Relaxed structures: La2Zr2O7

In La2Zr2O7, one Zr atom in 8 was replaced by Fe, Ru or Te. All runs used one cell of 44 atoms, in which the atoms and the lattice relaxed.

Fe substituting for Zr in La2Zr2O7 (Fd-3m), 1 in 8, spin-polarized, relaxed in HSE06:
{"group": "P2/m", "cell": {"a": 7.54, "b": 7.61, "c": 10.759, "beta": 90.28}, "sites": [["Fe", "1c", 0, 0, 0.5], ["La", "1a", 0, 0, 0], ["La", "1d", 0.5, 0, 0], ["La", "1f", 0, 0.5, 0.5], ["La", "1h", 0.5, 0.5, 0.5], ["La", "4o", 0.2444, 0.2511, 0.7496], ["O", "2m", 0.2306, 0, 0.5609], ["O", "2m", 0.2486, 0, 0.873], ["O", "2m", 0.2502, 0, 0.1685], ["O", "2n", 0.2486, 0.5, 0.9154], ["O", "2n", 0.2495, 0.5, 0.3347], ["O", "2n", 0.2501, 0.5, 0.6255], ["O", "4o", 0.0435, 0.1989, 0.3772], ["O", "4o", 0.0449, 0.294, 0.1256], ["O", "4o", 0.4548, 0.2938, 0.125], ["O", "4o", 0.4677, 0.2039, 0.3731], ["Zr", "1b", 0, 0.5, 0], ["Zr", "1e", 0.5, 0.5, 0], ["Zr", "1g", 0.5, 0, 0.5], ["Zr", "4o", 0.2494, 0.2469, 0.2531]]}

Fe substituting for Zr in La2Zr2O7 (Fd-3m), 1 in 8, spin-polarized, relaxed in PBEsol:
{"group": "P2/m", "cell": {"a": 7.508, "b": 7.579, "c": 10.715, "beta": 90.28}, "sites": [["Fe", "1c", 0, 0, 0.5], ["La", "1a", 0, 0, 0], ["La", "1d", 0.5, 0, 0], ["La", "1f", 0, 0.5, 0.5], ["La", "1h", 0.5, 0.5, 0.5], ["La", "4o", 0.2446, 0.2512, 0.7496], ["O", "2m", 0.2303, 0, 0.5593], ["O", "2m", 0.2486, 0, 0.8729], ["O", "2m", 0.25, 0, 0.1673], ["O", "2n", 0.2486, 0.5, 0.9136], ["O", "2n", 0.2494, 0.5, 0.3361], ["O", "2n", 0.2501, 0.5, 0.6255], ["O", "4o", 0.0417, 0.2002, 0.3771], ["O", "4o", 0.0438, 0.2926, 0.1254], ["O", "4o", 0.4561, 0.2923, 0.1249], ["O", "4o", 0.4695, 0.2057, 0.3729], ["Zr", "1b", 0, 0.5, 0], ["Zr", "1e", 0.5, 0.5, 0], ["Zr", "1g", 0.5, 0, 0.5], ["Zr", "4o", 0.2493, 0.2469, 0.2533]]}

Fe substituting for Zr in La2Zr2O7 (Fd-3m), 1 in 8, spin-polarized, relaxed in r2SCAN:
{"group": "P2/m", "cell": {"a": 7.561, "b": 7.631, "c": 10.789, "beta": 90.29}, "sites": [["Fe", "1c", 0, 0, 0.5], ["La", "1a", 0, 0, 0], ["La", "1d", 0.5, 0, 0], ["La", "1f", 0, 0.5, 0.5], ["La", "1h", 0.5, 0.5, 0.5], ["La", "4o", 0.2444, 0.2509, 0.7494], ["O", "2m", 0.2306, 0, 0.5609], ["O", "2m", 0.2486, 0, 0.873], ["O", "2m", 0.2501, 0, 0.1684], ["O", "2n", 0.2486, 0.5, 0.9152], ["O", "2n", 0.2494, 0.5, 0.3348], ["O", "2n", 0.2502, 0.5, 0.6255], ["O", "4o", 0.0434, 0.1989, 0.3773], ["O", "4o", 0.0447, 0.2937, 0.1256], ["O", "4o", 0.4551, 0.2935, 0.125], ["O", "4o", 0.4678, 0.2042, 0.3731], ["Zr", "1b", 0, 0.5, 0], ["Zr", "1e", 0.5, 0.5, 0], ["Zr", "1g", 0.5, 0, 0.5], ["Zr", "4o", 0.2494, 0.2469, 0.2531]]}

Fe substituting for Zr in La2Zr2O7 (Fd-3m), 1 in 8, spin-polarized, relaxed in r2SCAN+rVV10:
{"group": "P2/m", "cell": {"a": 7.544, "b": 7.609, "c": 10.76, "beta": 90.29}, "sites": [["Fe", "1c", 0, 0, 0.5], ["La", "1a", 0, 0, 0], ["La", "1d", 0.5, 0, 0], ["La", "1f", 0, 0.5, 0.5], ["La", "1h", 0.5, 0.5, 0.5], ["La", "4o", 0.2445, 0.2506, 0.7492], ["O", "2m", 0.2308, 0, 0.5612], ["O", "2m", 0.2486, 0, 0.873], ["O", "2m", 0.2502, 0, 0.1679], ["O", "2n", 0.2486, 0.5, 0.9149], ["O", "2n", 0.2491, 0.5, 0.3351], ["O", "2n", 0.2501, 0.5, 0.6254], ["O", "4o", 0.0435, 0.1987, 0.3776], ["O", "4o", 0.0445, 0.2934, 0.1256], ["O", "4o", 0.4555, 0.2931, 0.1251], ["O", "4o", 0.4682, 0.2047, 0.3731], ["Zr", "1b", 0, 0.5, 0], ["Zr", "1e", 0.5, 0.5, 0], ["Zr", "1g", 0.5, 0, 0.5], ["Zr", "4o", 0.2495, 0.2469, 0.2531]]}

Fe substituting for Zr in La2Zr2O7 (Fd-3m), 1 in 8, spin-polarized, relaxed in HSE12:
{"group": "P2/m", "cell": {"a": 7.533, "b": 7.6, "c": 10.745, "beta": 90.28}, "sites": [["Fe", "1c", 0, 0, 0.5], ["La", "1a", 0, 0, 0], ["La", "1d", 0.5, 0, 0], ["La", "1f", 0, 0.5, 0.5], ["La", "1h", 0.5, 0.5, 0.5], ["La", "4o", 0.2444, 0.251, 0.7495], ["O", "2m", 0.2309, 0, 0.5616], ["O", "2m", 0.2486, 0, 0.873], ["O", "2m", 0.2502, 0, 0.1685], ["O", "2n", 0.2486, 0.5, 0.9156], ["O", "2n", 0.2494, 0.5, 0.3346], ["O", "2n", 0.2501, 0.5, 0.6255], ["O", "4o", 0.0439, 0.1984, 0.3774], ["O", "4o", 0.0448, 0.294, 0.1257], ["O", "4o", 0.4548, 0.2938, 0.125], ["O", "4o", 0.4673, 0.2039, 0.3732], ["Zr", "1b", 0, 0.5, 0], ["Zr", "1e", 0.5, 0.5, 0], ["Zr", "1g", 0.5, 0, 0.5], ["Zr", "4o", 0.2494, 0.2469, 0.2531]]}

Ru substituting for Zr in La2Zr2O7 (Fd-3m), 1 in 8, spin-polarized, relaxed in HSE06:
{"group": "P2/m", "cell": {"a": 7.593, "b": 7.601, "c": 10.74, "beta": 90.13}, "sites": [["La", "1b", 0, 0.5, 0], ["La", "1c", 0, 0, 0.5], ["La", "1e", 0.5, 0.5, 0], ["La", "1g", 0.5, 0, 0.5], ["La", "4o", 0.2485, 0.2485, 0.7518], ["O", "2m", 0.2432, 0, 0.9226], ["O", "2m", 0.2491, 0, 0.3317], ["O", "2m", 0.2501, 0, 0.6252], ["O", "2n", 0.2447, 0.5, 0.1668], ["O", "2n", 0.2496, 0.5, 0.8751], ["O", "2n", 0.2499, 0.5, 0.5815], ["O", "4o", 0.0426, 0.2937, 0.3732], ["O", "4o", 0.0429, 0.1982, 0.1208], ["O", "4o", 0.4547, 0.2932, 0.3744], ["O", "4o", 0.4598, 0.2065, 0.1255], ["Ru", "1a", 0, 0, 0], ["Zr", "1d", 0.5, 0, 0], ["Zr", "1f", 0, 0.5, 0.5], ["Zr", "1h", 0.5, 0.5, 0.5], ["Zr", "4o", 0.2489, 0.2478, 0.2482]]}

Ru substituting for Zr in La2Zr2O7 (Fd-3m), 1 in 8, spin-polarized, relaxed in PBEsol:
{"group": "P2/m", "cell": {"a": 7.559, "b": 7.573, "c": 10.697, "beta": 90.11}, "sites": [["La", "1b", 0, 0.5, 0], ["La", "1c", 0, 0, 0.5], ["La", "1e", 0.5, 0.5, 0], ["La", "1g", 0.5, 0, 0.5], ["La", "4o", 0.2487, 0.249, 0.7514], ["O", "2m", 0.2427, 0, 0.922], ["O", "2m", 0.2489, 0, 0.3333], ["O", "2m", 0.25, 0, 0.6253], ["O", "2n", 0.245, 0.5, 0.1657], ["O", "2n", 0.2498, 0.5, 0.875], ["O", "2n", 0.2499, 0.5, 0.5833], ["O", "4o", 0.0414, 0.2925, 0.3733], ["O", "4o", 0.0415, 0.2003, 0.1209], ["O", "4o", 0.4563, 0.2917, 0.3745], ["O", "4o", 0.4615, 0.2078, 0.1256], ["Ru", "1a", 0, 0, 0], ["Zr", "1d", 0.5, 0, 0], ["Zr", "1f", 0, 0.5, 0.5], ["Zr", "1h", 0.5, 0.5, 0.5], ["Zr", "4o", 0.2487, 0.2477, 0.248]]}

Ru substituting for Zr in La2Zr2O7 (Fd-3m), 1 in 8, spin-polarized, relaxed in r2SCAN:
{"group": "P2/m", "cell": {"a": 7.615, "b": 7.626, "c": 10.773, "beta": 90.14}, "sites": [["La", "1b", 0, 0.5, 0], ["La", "1c", 0, 0, 0.5], ["La", "1e", 0.5, 0.5, 0], ["La", "1g", 0.5, 0, 0.5], ["La", "4o", 0.2486, 0.2486, 0.7517], ["O", "2m", 0.2435, 0, 0.9219], ["O", "2m", 0.2489, 0, 0.3318], ["O", "2m", 0.2501, 0, 0.6251], ["O", "2n", 0.2448, 0.5, 0.1667], ["O", "2n", 0.2498, 0.5, 0.875], ["O", "2n", 0.2499, 0.5, 0.5817], ["O", "4o", 0.0422, 0.1992, 0.121], ["O", "4o", 0.0425, 0.2936, 0.3733], ["O", "4o", 0.4549, 0.293, 0.3745], ["O", "4o", 0.4597, 0.2066, 0.1254], ["Ru", "1a", 0, 0, 0], ["Zr", "1d", 0.5, 0, 0], ["Zr", "1f", 0, 0.5, 0.5], ["Zr", "1h", 0.5, 0.5, 0.5], ["Zr", "4o", 0.2488, 0.2478, 0.2482]]}

Ru substituting for Zr in La2Zr2O7 (Fd-3m), 1 in 8, spin-polarized, relaxed in r2SCAN+rVV10:
{"group": "P2/m", "cell": {"a": 7.595, "b": 7.605, "c": 10.745, "beta": 90.14}, "sites": [["La", "1b", 0, 0.5, 0], ["La", "1c", 0, 0, 0.5], ["La", "1e", 0.5, 0.5, 0], ["La", "1g", 0.5, 0, 0.5], ["La", "4o", 0.2487, 0.2487, 0.7516], ["O", "2m", 0.2434, 0, 0.9217], ["O", "2m", 0.2489, 0, 0.3322], ["O", "2m", 0.2501, 0, 0.6251], ["O", "2n", 0.2449, 0.5, 0.1665], ["O", "2n", 0.2498, 0.5, 0.875], ["O", "2n", 0.25, 0.5, 0.5822], ["O", "4o", 0.0419, 0.1996, 0.1209], ["O", "4o", 0.0422, 0.2932, 0.3733], ["O", "4o", 0.4553, 0.2927, 0.3744], ["O", "4o", 0.46, 0.2069, 0.1254], ["Ru", "1a", 0, 0, 0], ["Zr", "1d", 0.5, 0, 0], ["Zr", "1f", 0, 0.5, 0.5], ["Zr", "1h", 0.5, 0.5, 0.5], ["Zr", "4o", 0.2488, 0.2478, 0.2481]]}

Ru substituting for Zr in La2Zr2O7 (Fd-3m), 1 in 8, spin-polarized, relaxed in HSE12:
{"group": "P2/m", "cell": {"a": 7.584, "b": 7.592, "c": 10.728, "beta": 90.13}, "sites": [["La", "1b", 0, 0.5, 0], ["La", "1c", 0, 0, 0.5], ["La", "1e", 0.5, 0.5, 0], ["La", "1g", 0.5, 0, 0.5], ["La", "4o", 0.2486, 0.2485, 0.7518], ["O", "2m", 0.2432, 0, 0.9228], ["O", "2m", 0.2491, 0, 0.3316], ["O", "2m", 0.2501, 0, 0.6252], ["O", "2n", 0.2447, 0.5, 0.1668], ["O", "2n", 0.2496, 0.5, 0.8751], ["O", "2n", 0.2499, 0.5, 0.5814], ["O", "4o", 0.0427, 0.2937, 0.3732], ["O", "4o", 0.0432, 0.1978, 0.1207], ["O", "4o", 0.4546, 0.2933, 0.3744], ["O", "4o", 0.4597, 0.2064, 0.1255], ["Ru", "1a", 0, 0, 0], ["Zr", "1d", 0.5, 0, 0], ["Zr", "1f", 0, 0.5, 0.5], ["Zr", "1h", 0.5, 0.5, 0.5], ["Zr", "4o", 0.2489, 0.2478, 0.2481]]}

Te substituting for Zr in La2Zr2O7 (Fd-3m), 1 in 8, relaxed in HSE06:
44
Lattice="-5.4212 0 5.4212 -5.3962 0.0324 -5.3962 0.0325 -10.8206 0.0325" pbc="T T T"
Zr -6.736 -1.309 -4.01
O -4.762 -8.168 -2.752
O -5.509 -0.099 -2.817
O -5.88 -2.769 -2.712
O -8.043 -8.06 -2.623
O -5.421 -5.457 -2.228
La -6.707 -9.503 -1.288
Zr -4.033 -6.73 -1.318
Zr -6.766 -4.078 -1.346
La -4.108 -1.376 -1.326
Zr -9.43 -1.309 -1.317
O -8.131 -2.769 -0.461
O -2.769 -8.124 -0.421
O -5.487 -7.583 -0.067
O -8.236 -0.099 -0.089
O -2.064 -10.778 0.034
O -7.647 -5.457 -0.001
O -3.188 -5.4 0.015
O -5.409 -3.156 0.011
O -10.777 -2.123 0.064
O -5.33 0.002 0.089
O -2.683 -2.707 0.491
O -8.171 -8.168 0.658
La -1.384 -6.724 1.32
La -6.745 -1.376 1.312
La -3.995 -9.474 1.425
Te -9.424 -9.448 1.416
Zr -6.738 -6.73 1.386
La -9.456 -4.042 1.384
Zr -4.047 -4.018 1.373
O -5.404 -5.4 2.231
O -2.825 -0.498 2.595
O -8.149 -10.186 2.692
O -5.84 -8.124 2.651
O -8.097 -5.853 2.744
O -2.72 -4.911 2.699
O -8.115 -2.654 2.726
O -4.928 -2.707 2.736
O -5.385 -10.778 3.356
La -4.1 -6.724 4.035
Zr -6.708 -9.373 4.132
La -6.752 -3.98 4.088
O -5.514 -8.225 5.327
O -5.429 -5.325 5.411

Te substituting for Zr in La2Zr2O7 (Fd-3m), 1 in 8, relaxed in PBEsol:
44
Lattice="-5.3982 0 5.3982 -5.3681 0.0331 -5.3681 0.0332 -10.7694 0.0332" pbc="T T T"
Zr -6.706 -1.308 -3.989
O -5.464 -0.082 -2.817
O -4.776 -8.114 -2.732
O -5.832 -2.746 -2.697
O -8.006 -8.017 -2.609
O -5.393 -5.423 -2.221
La -6.677 -9.447 -1.28
Zr -4.014 -6.703 -1.317
Zr -6.726 -4.048 -1.33
La -4.06 -1.355 -1.304
Zr -9.385 -1.308 -1.31
O -2.752 -8.092 -0.403
O -8.093 -2.746 -0.435
O -5.453 -7.559 -0.056
O -8.213 -0.082 -0.067
O -2.082 -10.747 0.02
O -7.617 -5.423 0.003
O -3.147 -5.375 0.015
O -5.38 -3.12 0.017
O -10.733 -2.127 0.062
O -5.313 0.01 0.083
O -2.673 -2.696 0.484
O -8.128 -8.114 0.621
La -1.365 -6.692 1.33
La -6.701 -1.355 1.337
Te -9.413 -9.428 1.382
La -3.983 -9.411 1.414
Zr -6.713 -6.703 1.383
La -9.412 -4.008 1.383
Zr -4.03 -4.011 1.367
O -5.382 -5.375 2.25
O -5.8 -8.092 2.644
O -2.8 -0.465 2.596
O -8.105 -10.167 2.69
O -8.064 -5.806 2.731
O -2.705 -4.903 2.692
O -4.913 -2.696 2.724
O -8.071 -2.643 2.724
O -5.376 -10.747 3.314
La -4.067 -6.692 4.032
Zr -6.693 -9.34 4.102
La -6.726 -3.983 4.068
O -5.479 -8.205 5.316
O -5.399 -5.31 5.395

Te substituting for Zr in La2Zr2O7 (Fd-3m), 1 in 8, relaxed in r2SCAN:
44
Lattice="-5.4368 0 5.4368 -5.4075 0.0342 -5.4075 0.0342 -10.847 0.0342" pbc="T T T"
Zr -6.752 -1.312 -4.016
O -4.781 -8.185 -2.759
O -5.516 -0.095 -2.822
O -5.893 -2.775 -2.719
O -8.06 -8.074 -2.625
O -5.434 -5.47 -2.23
La -6.722 -9.521 -1.287
Zr -4.042 -6.748 -1.322
Zr -6.779 -4.082 -1.344
La -4.099 -1.368 -1.316
Zr -9.451 -1.312 -1.317
O -8.154 -2.775 -0.458
O -2.776 -8.148 -0.421
O -5.497 -7.604 -0.062
O -8.257 -0.095 -0.081
O -2.078 -10.813 0.027
O -7.666 -5.47 0.002
O -3.19 -5.413 0.015
O -5.42 -3.16 0.015
O -10.803 -2.124 0.069
O -5.343 0.007 0.092
O -2.69 -2.715 0.496
O -8.195 -8.185 0.654
La -1.378 -6.739 1.335
La -6.752 -1.368 1.337
Te -9.458 -9.479 1.414
La -4.008 -9.484 1.427
Zr -6.757 -6.748 1.393
La -9.482 -4.038 1.39
Zr -4.057 -4.031 1.378
O -5.421 -5.413 2.245
O -2.83 -0.49 2.605
O -8.17 -10.216 2.702
O -5.856 -8.148 2.659
O -2.727 -4.928 2.709
O -8.132 -2.659 2.74
O -4.94 -2.715 2.745
O -8.118 -5.864 2.754
O -5.408 -10.813 3.357
Zr -6.731 -9.398 4.141
La -4.1 -6.739 4.057
La -6.775 -4.004 4.097
O -5.528 -8.248 5.344
O -5.442 -5.339 5.43

Te substituting for Zr in La2Zr2O7 (Fd-3m), 1 in 8, relaxed in r2SCAN+rVV10:
44
Lattice="-5.423 0 5.423 -5.3902 0.0368 -5.3902 0.0368 -10.8154 0.0368" pbc="T T T"
Zr -6.73 -1.305 -4
O -4.773 -8.159 -2.753
O -5.492 -0.088 -2.815
O -5.871 -2.762 -2.708
O -8.033 -8.046 -2.612
O -5.415 -5.449 -2.223
La -6.702 -9.49 -1.28
Zr -4.029 -6.73 -1.319
Zr -6.755 -4.064 -1.334
La -4.075 -1.357 -1.305
Zr -9.421 -1.305 -1.308
O -2.768 -8.127 -0.415
O -8.129 -2.762 -0.45
O -5.479 -7.586 -0.057
O -8.236 -0.088 -0.07
O -2.08 -10.788 0.024
O -7.644 -5.449 0.007
O -3.175 -5.398 0.016
O -5.402 -3.145 0.02
O -10.771 -2.118 0.073
O -5.33 0.011 0.092
O -2.68 -2.707 0.495
O -8.174 -8.159 0.648
La -1.37 -6.719 1.337
La -6.726 -1.357 1.347
Te -9.441 -9.459 1.404
La -3.997 -9.448 1.424
Zr -6.74 -6.73 1.392
La -9.452 -4.021 1.392
Zr -4.045 -4.023 1.376
O -5.405 -5.398 2.247
O -2.818 -0.479 2.603
O -8.148 -10.189 2.696
O -5.837 -8.127 2.654
O -8.095 -5.843 2.749
O -2.717 -4.919 2.704
O -4.926 -2.707 2.741
O -8.106 -2.648 2.739
O -5.397 -10.788 3.341
Zr -6.716 -9.374 4.129
La -4.084 -6.719 4.051
La -6.754 -3.994 4.09
O -5.511 -8.228 5.333
O -5.424 -5.326 5.42

Te substituting for Zr in La2Zr2O7 (Fd-3m), 1 in 8, relaxed in HSE12:
44
Lattice="-5.415 0 5.415 -5.3889 0.0334 -5.3889 0.0335 -10.8067 0.0335" pbc="T T T"
Zr -6.727 -1.305 -4.003
O -4.752 -8.159 -2.75
O -5.501 -0.099 -2.812
O -5.875 -2.765 -2.707
O -8.031 -8.048 -2.617
O -5.412 -5.45 -2.223
La -6.699 -9.493 -1.286
Zr -4.028 -6.722 -1.317
Zr -6.756 -4.071 -1.343
La -4.099 -1.372 -1.32
Zr -9.417 -1.305 -1.313
O -8.121 -2.765 -0.461
O -2.766 -8.114 -0.422
O -5.479 -7.573 -0.065
O -8.225 -0.099 -0.088
O -2.063 -10.765 0.034
O -7.637 -5.45 0.001
O -3.185 -5.393 0.016
O -5.401 -3.153 0.012
O -10.761 -2.117 0.067
O -5.323 0.004 0.09
O -2.679 -2.704 0.493
O -8.163 -8.159 0.662
La -1.381 -6.715 1.32
La -6.734 -1.372 1.315
La -3.99 -9.459 1.423
Te -9.411 -9.435 1.418
Zr -6.73 -6.722 1.385
La -9.445 -4.033 1.383
Zr -4.041 -4.013 1.373
O -5.398 -5.393 2.228
O -5.835 -8.114 2.648
O -2.82 -0.497 2.593
O -8.141 -10.168 2.687
O -8.086 -5.848 2.742
O -2.717 -4.905 2.697
O -4.921 -2.704 2.734
O -8.104 -2.649 2.724
O -5.38 -10.765 3.35
La -4.094 -6.715 4.033
Zr -6.699 -9.36 4.129
La -6.745 -3.976 4.084
O -5.509 -8.213 5.32
O -5.422 -5.318 5.406
